Crystal record: Na2MnGeS4 (I-42m)

This crystal was derived from Ag2FeGeTe4 (I-42m; itself made from Tl2MnGeTe4 by substitution) by replacing Fe by Mn, then replacing Te by S, then replacing Ag by Na.

Method
The geometry is from PBEsol (VASP, 520 eV cutoff) under symmetry constraints. Values from the machine-learned potential PET-OMat-S follow a separate relaxation.

Computing times, on virtual CPUs of a shared server
Method | k-points | One run
PBEsol (VASP) | 5×4×4 | 2.3 min on 8 CPUs
PET-OMat-S | n/a | under 1 s on 1 CPU
One run is the wall time to compute the 16-atom cell from scratch, at fixed geometry with those k-points, plus any analysis of its bands, orbitals and charges, which differs between methods.

The formation energy's elemental references include antiferromagnetic fcc Mn and the S8 molecule. Bulk Na2MnGeS4 was computed with one antiparallel order, which can lower its symmetry. At its relaxed geometry under PBEsol, the parallel order ends about 50 meV per magnetic atom higher, and no other order was tried.

Structure
{"space_group": "I-42m (No. 121)", "abc_angstrom": [7.131, 7.131, 6.205], "angles": [90, 90, 90], "sites": [["Mn", "2b", 0, 0, 0.5], ["Ge", "2a", 0, 0, 0], ["Na", "4c", 0, 0.5, 0], ["S", "8i", 0.1717, 0.1717, 0.2278]]}

Properties
Property | Method and value
Band gap (eV) | PBEsol gives 1.26
Formation energy (eV/atom) | PBEsol gives −0.746, PET-OMat-S gives −0.758
Volume per atom (Å³) | PBEsol gives 19.72, PET-OMat-S gives 20.99
Bulk modulus (GPa) | PET-OMat-S gives 32
Harmonic-mean electron mass (m_e) | PBEsol gives 0.552

In PBEsol the gap is nearly direct; the valence edge is mainly Mn d and S p; the conduction edge is mainly Mn d.

Stability
At 0 K, PET-OMat-S finds no imaginary vibration in a supercell of 32 atoms.